Relaxed structures: Ca3InN3

Films of Ca3InN3 with (001) faces were cut to different thicknesses. Each has the bulk's composition, and bare surfaces. Indices refer to the conventional cell of the ordered crystal (Cmcm). The in-plane lattice was held at the bulk's, and all atoms relaxed.

The (001) surface of Ca3InN3 (Cmcm), 5.0 Å film, relaxed in HSE06:
14
Lattice="6.9335 -0.0007 0 -0.8994 6.8749 0 0 0 15.5017" pbc="T T F"
In 4.363 2.256 6.293
Ca -0.167 6.232 6.416
N 2.621 1.056 6.487
N 5.327 4.139 6.487
Ca 0.534 2.563 6.646
Ca 3.562 6.013 6.646
N 5.969 0.846 6.713
N 0.065 6.029 8.789
Ca 2.472 0.862 8.856
Ca 5.5 4.311 8.856
N 0.707 2.736 9.015
N 3.413 5.818 9.015
Ca 6.201 0.643 9.086
In 1.671 4.618 9.209

The (001) surface of Ca3InN3 (Cmcm), 5.0 Å film, relaxed in PBEsol:
14
Lattice="6.8637 -0.0001 0 -0.8898 6.8058 0 0 0 15.5017" pbc="T T F"
In 4.3 2.25 6.325
Ca -0.149 6.156 6.426
N 2.575 1.027 6.508
N 5.29 4.119 6.508
Ca 0.534 2.545 6.637
Ca 3.519 5.946 6.637
N 5.917 0.831 6.718
N 0.057 5.975 8.784
Ca 2.454 0.86 8.864
Ca 5.44 4.26 8.864
N 0.684 2.686 8.993
N 3.399 5.779 8.993
Ca 6.123 0.65 9.076
In 1.673 4.556 9.177

The (001) surface of Ca3InN3 (Cmcm), 5.0 Å film, relaxed in r2SCAN:
14
Lattice="6.922 -0.002 0 -0.8992 6.8633 0 0 0 15.5017" pbc="T T F"
In 4.342 2.262 6.302
Ca -0.162 6.216 6.415
N 2.604 1.041 6.496
N 5.328 4.144 6.496
Ca 0.536 2.564 6.634
Ca 3.55 5.997 6.634
N 5.959 0.843 6.716
N 0.063 6.018 8.786
Ca 2.473 0.864 8.867
Ca 5.486 4.297 8.867
N 0.695 2.717 9.006
N 3.419 5.82 9.006
Ca 6.184 0.646 9.087
In 1.68 4.599 9.199

The (001) surface of Ca3InN3 (Cmcm), 7.5 Å film, relaxed in HSE06:
21
Lattice="6.9335 -0.0007 0 -0.8994 6.8749 0 0 0 18.0033" pbc="T T F"
In 4.371 2.248 6.278
N 2.641 1.029 6.505
N 5.356 4.122 6.505
Ca -0.143 6.211 6.483
N 5.997 0.822 6.604
Ca 0.547 2.535 6.59
Ca 3.592 6.003 6.59
Ca 6.122 0.712 9.002
Ca 2.497 0.923 9.002
N 0.736 2.763 9.002
Ca 5.443 4.279 9.002
In 1.652 4.636 9.002
N 3.39 5.786 9.002
N 0.034 6.055 9.002
N 5.997 0.822 11.4
Ca 0.547 2.535 11.414
Ca 3.592 6.003 11.414
N 2.641 1.029 11.498
N 5.356 4.122 11.498
Ca -0.143 6.211 11.521
In 4.371 2.248 11.726

The (001) surface of Ca3InN3 (Cmcm), 7.5 Å film, relaxed in PBEsol:
21
Lattice="6.8637 -0.0001 0 -0.8898 6.8058 0 0 0 18.0033" pbc="T T F"
In 4.31 2.242 6.311
N 2.595 1.003 6.528
N 5.316 4.103 6.528
Ca -0.124 6.134 6.502
N 5.943 0.808 6.614
Ca 0.549 2.519 6.595
Ca 3.547 5.934 6.595
Ca 6.047 0.717 9.002
Ca 2.478 0.918 9.002
N 0.71 2.708 9.002
Ca 5.385 4.229 9.002
In 1.652 4.574 9.002
N 3.38 5.751 9.002
N 0.027 6.001 9.002
N 5.943 0.808 11.389
Ca 0.549 2.519 11.408
Ca 3.547 5.934 11.408
N 2.595 1.003 11.475
N 5.316 4.103 11.475
Ca -0.124 6.134 11.501
In 4.31 2.242 11.692

The (001) surface of Ca3InN3 (Cmcm), 7.5 Å film, relaxed in r2SCAN:
21
Lattice="6.922 -0.002 0 -0.8992 6.8633 0 0 0 18.0033" pbc="T T F"
In 4.353 2.253 6.284
N 2.625 1.015 6.513
N 5.356 4.127 6.513
Ca -0.135 6.193 6.485
N 5.988 0.818 6.604
Ca 0.552 2.536 6.58
Ca 3.58 5.985 6.58
Ca 6.104 0.716 9.002
Ca 2.497 0.924 9.002
N 0.722 2.743 9.002
Ca 5.43 4.265 9.002
In 1.658 4.618 9.002
N 3.396 5.789 9.002
N 0.03 6.047 9.002
N 5.988 0.818 11.4
Ca 0.552 2.536 11.423
Ca 3.58 5.985 11.423
N 2.625 1.015 11.491
N 5.356 4.127 11.491
Ca -0.135 6.193 11.519
In 4.353 2.253 11.719

The (001) surface of Ca3InN3 (Cmcm), 10.0 Å film, relaxed in HSE06:
28
Lattice="6.9335 -0.0007 0 -0.8994 6.8749 0 0 0 20.505" pbc="T T F"
In 4.351 2.267 6.278
N 2.62 1.047 6.492
N 5.335 4.14 6.492
Ca -0.165 6.23 6.468
N 5.972 0.843 6.638
Ca 0.523 2.551 6.591
Ca 3.573 6.026 6.591
N 0.03 6.059 8.95
Ca 6.124 0.71 9.038
Ca 2.478 0.924 8.966
N 0.719 2.771 8.998
Ca 5.439 4.297 8.966
In 1.658 4.63 8.981
N 3.379 5.802 8.998
N 2.655 1.073 11.507
In 4.376 2.244 11.524
Ca 0.595 2.577 11.539
N 5.315 4.103 11.507
Ca 3.556 5.95 11.539
Ca -0.09 6.165 11.467
N 6.004 0.815 11.555
Ca 2.461 0.849 13.914
Ca 5.512 4.324 13.914
N 0.062 6.031 13.867
Ca 6.199 0.644 14.037
N 0.699 2.734 14.013
N 3.414 5.827 14.013
In 1.684 4.608 14.227

The (001) surface of Ca3InN3 (Cmcm), 10.0 Å film, relaxed in PBEsol:
28
Lattice="6.8637 -0.0001 0 -0.8898 6.8058 0 0 0 20.505" pbc="T T F"
In 4.289 2.26 6.318
N 2.574 1.02 6.521
N 5.296 4.121 6.521
Ca -0.146 6.153 6.492
Ca 0.525 2.534 6.6
Ca 3.529 5.957 6.6
N 5.919 0.83 6.656
Ca 6.05 0.714 9.045
Ca 2.461 0.92 8.977
N 0.694 2.718 9.001
Ca 5.381 4.246 8.977
In 1.658 4.57 8.981
N 3.369 5.765 9.001
N 0.023 6.004 8.954
N 2.605 1.04 11.504
In 4.316 2.236 11.524
Ca 0.593 2.56 11.528
N 5.28 4.088 11.504
Ca 3.513 5.886 11.528
Ca -0.076 6.091 11.46
N 5.951 0.801 11.551
N 0.055 5.976 13.849
Ca 2.445 0.849 13.905
Ca 5.449 4.271 13.905
Ca 6.12 0.652 14.013
N 0.678 2.684 13.984
N 3.4 5.785 13.984
In 1.685 4.545 14.187

The (001) surface of Ca3InN3 (Cmcm), 10.0 Å film, relaxed in r2SCAN:
28
Lattice="6.922 -0.002 0 -0.8992 6.8633 0 0 0 20.505" pbc="T T F"
In 4.331 2.273 6.283
N 2.604 1.034 6.498
N 5.335 4.146 6.498
Ca -0.158 6.213 6.468
N 5.962 0.84 6.639
Ca 0.526 2.552 6.58
Ca 3.56 6.009 6.58
N 0.026 6.052 8.948
Ca 6.106 0.714 9.038
Ca 2.479 0.927 8.968
N 0.706 2.753 8.996
Ca 5.425 4.283 8.968
In 1.663 4.614 8.977
N 3.385 5.805 8.996
N 2.638 1.057 11.509
In 4.36 2.247 11.528
Ca 0.597 2.578 11.537
N 5.317 4.108 11.509
Ca 3.544 5.935 11.537
Ca -0.084 6.147 11.467
N 5.997 0.81 11.557
Ca 2.462 0.853 13.925
Ca 5.496 4.309 13.925
N 0.06 6.021 13.866
Ca 6.181 0.649 14.037
N 0.688 2.716 14.007
N 3.419 5.827 14.007
In 1.692 4.589 14.222

The (001) surface of Ca3InN3 (Cmcm), 12.5 Å film, relaxed in HSE06:
35
Lattice="6.9335 -0.0007 0 -0.8994 6.8749 0 0 0 23.0067" pbc="T T F"
In 4.365 2.254 6.272
N 2.634 1.034 6.487
N 5.35 4.129 6.487
Ca -0.15 6.217 6.462
N 5.988 0.829 6.621
Ca 0.537 2.539 6.581
Ca 3.586 6.012 6.581
Ca 6.135 0.701 9.022
Ca 2.487 0.912 8.963
N 0.731 2.763 8.987
Ca 5.452 4.29 8.963
In 1.665 4.624 8.979
N 3.389 5.791 8.987
N 0.04 6.05 8.966
N 6.004 0.816 11.503
N 2.658 1.062 11.503
In 4.365 2.254 11.503
Ca 0.591 2.564 11.503
N 5.326 4.101 11.503
Ca 3.569 5.956 11.503
Ca -0.096 6.17 11.503
Ca 6.135 0.701 13.984
Ca 2.487 0.912 14.043
N 0.731 2.763 14.019
Ca 5.452 4.29 14.043
In 1.665 4.624 14.028
N 3.389 5.791 14.019
N 0.04 6.05 14.041
N 5.988 0.829 16.385
Ca 0.537 2.539 16.426
Ca 3.586 6.012 16.426
N 2.634 1.034 16.52
N 5.35 4.129 16.52
Ca -0.15 6.217 16.544
In 4.365 2.254 16.735

The (001) surface of Ca3InN3 (Cmcm), 12.5 Å film, relaxed in PBEsol:
35
Lattice="6.8637 -0.0001 0 -0.8898 6.8058 0 0 0 23.0067" pbc="T T F"
In 4.304 2.247 6.318
N 2.588 1.007 6.521
N 5.311 4.109 6.521
Ca -0.132 6.141 6.494
N 5.934 0.816 6.645
Ca 0.539 2.523 6.597
Ca 3.542 5.944 6.597
Ca 6.06 0.705 9.036
Ca 2.469 0.908 8.98
N 0.706 2.709 8.997
Ca 5.394 4.239 8.98
In 1.665 4.563 8.987
N 3.379 5.755 8.997
N 0.033 5.996 8.976
N 5.95 0.802 11.503
N 2.608 1.031 11.503
In 4.305 2.246 11.503
Ca 0.589 2.549 11.503
N 5.29 4.086 11.503
Ca 3.523 5.891 11.503
Ca -0.081 6.096 11.503
Ca 6.06 0.705 13.971
Ca 2.469 0.908 14.027
N 0.706 2.709 14.009
Ca 5.394 4.239 14.027
In 1.665 4.563 14.02
N 3.379 5.755 14.009
N 0.033 5.996 14.031
N 5.934 0.816 16.362
Ca 0.539 2.523 16.409
Ca 3.542 5.944 16.409
N 2.588 1.007 16.486
N 5.311 4.109 16.486
Ca -0.132 6.141 16.513
In 4.304 2.247 16.689

The (001) surface of Ca3InN3 (Cmcm), 12.5 Å film, relaxed in r2SCAN:
35
Lattice="6.922 -0.002 0 -0.8992 6.8633 0 0 0 23.0067" pbc="T T F"
In 4.346 2.26 6.276
N 2.618 1.021 6.491
N 5.35 4.133 6.491
Ca -0.143 6.2 6.462
N 5.979 0.826 6.621
Ca 0.542 2.541 6.569
Ca 3.574 5.995 6.569
Ca 6.117 0.705 9.021
Ca 2.488 0.914 8.964
N 0.718 2.744 8.984
Ca 5.439 4.276 8.964
In 1.671 4.607 8.974
N 3.395 5.794 8.984
N 0.036 6.042 8.963
N 5.997 0.81 11.503
N 2.642 1.047 11.503
In 4.349 2.256 11.503
Ca 0.594 2.566 11.503
N 5.327 4.106 11.503
Ca 3.555 5.939 11.503
Ca -0.088 6.152 11.503
Ca 6.117 0.705 13.985
Ca 2.488 0.914 14.043
N 0.718 2.744 14.023
Ca 5.439 4.276 14.043
In 1.671 4.607 14.033
N 3.395 5.794 14.023
N 0.036 6.042 14.044
N 5.979 0.826 16.386
Ca 0.542 2.541 16.438
Ca 3.574 5.995 16.438
N 2.618 1.021 16.516
N 5.35 4.133 16.516
Ca -0.143 6.2 16.544
In 4.346 2.26 16.73
